Monoclinic Zr3SnSi4S2O14 from first principles

This crystal was modelled from HfSiO4 (I41/amd) by replacing 12.5% of the O by S in an ordered pattern, then replacing Hf by Zr, then replacing 25% of the Zr by Sn in an ordered pattern.

We optimised the atoms and lattice with plane-wave r2SCAN in VASP, keeping the symmetry. We then ran the hybrid HSE06@PBE (GPAW) on the result.

Computing times, on virtual CPUs of a shared server
Method | k-points | One run
r2SCAN (VASP) | 4×3×3 | not given
r2SCAN (GPAW) | 4×3×3 | 15 min on 8 CPUs
SCAN (VASP) | 4×3×3 | not given
HSE06@PBE (GPAW) | 2×2×2 | 5.9 min on 6 CPUs
One run is the wall time to compute the 24-atom cell from scratch, at fixed geometry with those k-points, plus any analysis of its bands, orbitals and charges, which differs between methods.

The formation energy's elemental references include the S8 molecule.

The crystal is monoclinic (Pm). Its primitive cell in extended XYZ format, in Å:
24
Lattice="3.6513 0 -4.8647 0 6.6358 0 5.6308 0 4.9028" pbc="T T T"
S 6.852 3.318 -0.635
S 2.161 0 -0.587
O 0.233 2.131 -0.288
O 4.91 5.433 -0.239
O 0.233 4.505 -0.288
O 4.91 1.203 -0.239
O 5.754 0 2.313
O 4.73 3.318 -2.489
O 3.403 4.522 1.418
O 8.12 1.204 1.492
O 6.369 3.318 2.106
O 5.483 0 -2.683
O 2.588 3.318 -1.19
O 7.316 0 -1.105
O 8.12 5.432 1.492
O 3.403 2.113 1.418
Si 0.923 3.318 -1.194
Si 5.643 0 -1.083
Si 7.367 0 2.289
Si 2.701 3.318 2.261
Sn 9.075 0 -0.071
Zr 4.379 3.318 -0.126
Zr 3.862 0 1.41
Zr 2.849 3.318 -3.525

Property | r2SCAN | HSE06@PBE
Band gap (eV) | 2.34 | 3.13
Formation energy (eV/atom) | −2.787 | n/a
Volume per atom (Å³) | 12.52 | n/a
Harmonic-mean electron mass (m_e) | 0.839 | n/a

In r2SCAN the gap is direct in this ordered cell; the valence edge is mainly S p and O p. Local-orbital LDA in the program SIESTA disagrees on the band gap, giving 1.47 eV.

At 0 K, the machine-learned potential MACE-MPA-0 finds no imaginary vibration at the zone centre. Its r2SCAN energy of mixing from Zr2Si2SO7 and Sn2Si2SO7 in the Cm structure is −10 meV/atom.